Computed properties of Pt2InZn (Pmmm)

This crystal was built from Pt2AgZn (Pmmm) by replacing Ag by In.

r2SCAN: meta-GGA DFT (our DFT code), gave the structure
HSE06: hybrid DFT (our DFT code), relaxed for itself

Computing times, on virtual CPUs of a shared AMD EPYC server
Method | k-points | One run
r2SCAN (our DFT code) | 13×10×6 | 51 s on 1 CPU
SCAN (VASP) | 13×10×6 | not given
MS0 (VASP) | 13×10×6 | not given
HSE06 (our DFT code) | 11×8×5 | 61 s on 2 CPUs
HSEsol+SOC (our DFT code) | 11×8×5 | 87 s on 8 CPUs
One run is the wall time to compute the 4-atom cell from scratch, at fixed geometry with those k-points, plus any analysis of its bands, orbitals and charges, which differs between methods.

The plasma energy is the unscreened one, from the bands' slopes on the Fermi surface, which was sampled on a fine grid of its own, and not on the k-mesh. It is not the plasmon's energy, which is shifted by transitions between bands. Among metals that have been measured, Drude fits to optical data mostly come within 10% of such values for simple and noble metals. They are up to about 40% lower for transition metals and their compounds, and lower still for strongly correlated ones. The mean over directions is a root mean square. Spin-orbit coupling can matter with Pt: in tests on metals with 5d elements, it lowered the plasma energy by 5% typically and 17% at most. The resistivity is only the part that phonons cause in a perfect, ordered crystal, by the Boltzmann equation with harmonic phonons and no thermal expansion. In tests, half of 74 compounds measured 1.1 to 2 times r2SCAN's value, or 1.2 to 2.1 times PBEsol's, in part from their defects. A quarter measured more, carbides often several times as much, and a few about a third less than was computed. Spin-orbit coupling is left out, and can matter with Pt: in tests with Ta, W, Re, Ir and Pt, leaving it out put the resistivity 4 to 36% low. The mean over directions is the inverse of the mean conductivity, and is near a polycrystal's value. HSE06 tends to make a metal's bands too wide and its moments too large, so a GGA is often nearer to measurement.

The crystal is orthorhombic (Pmmm). Its primitive cell in POSCAR format:
Pt2InZn
1.0
2.934 0 0
0 3.7177 0
0 0 5.8245
Zn In Pt
1 1 2
Direct
0.5 0.5 0.5
0.5 0.5 0
0 0 0.2625
0 0 0.7375

Method | Formation energy (eV/atom) | Volume per atom (Å³) | Resistivity from phonons at 300 K (mean over directions), in μΩ cm | Drude plasma energy (mean over directions), in eV
r2SCAN | −0.526 | 15.88 | 6.15 | 6.89
HSE06 | −0.635 | 15.92 | n/a | n/a

It has no band gap in r2SCAN. It has none in HSE06 or HSEsol+SOC either.

At 0 K, r2SCAN finds no imaginary vibration in a supercell of 160 atoms.